Relaxed structures: MnCrGa2

Shear strain was applied to MnCrGa2 between [110] and [001]. The strain is the decrease of the right angle between them, in hundredths of a radian. Only the atoms relaxed in the strained cells.

MnCrGa2 (Fm-3m), +0.75% shear strain between [110] and [001], spin-polarized, relaxed in LDA (GPAW):
{"group": "C2/m", "cell": {"a": 7.124, "b": 4.128, "c": 4.128, "beta": 124.98}, "sites": [["Cr", "2a", 0, 0, 0], ["Ga", "4i", 0.25, 0, 0.7498], ["Mn", "2d", 0, 0.5, 0.5]]}

MnCrGa2 (Fm-3m), +1.5% shear strain between [110] and [001], spin-polarized, relaxed in LDA (GPAW):
{"group": "C2/m", "cell": {"a": 7.099, "b": 4.128, "c": 4.128, "beta": 124.69}, "sites": [["Cr", "2a", 0, 0, 0], ["Ga", "4i", 0.25, 0, 0.7495], ["Mn", "2d", 0, 0.5, 0.5]]}

MnCrGa2 (Fm-3m), +2.25% shear strain between [110] and [001], spin-polarized, relaxed in LDA (GPAW):
{"group": "C2/m", "cell": {"a": 7.074, "b": 4.128, "c": 4.128, "beta": 124.4}, "sites": [["Cr", "2a", 0, 0, 0], ["Ga", "4i", 0.25, 0, 0.7493], ["Mn", "2d", 0, 0.5, 0.5]]}
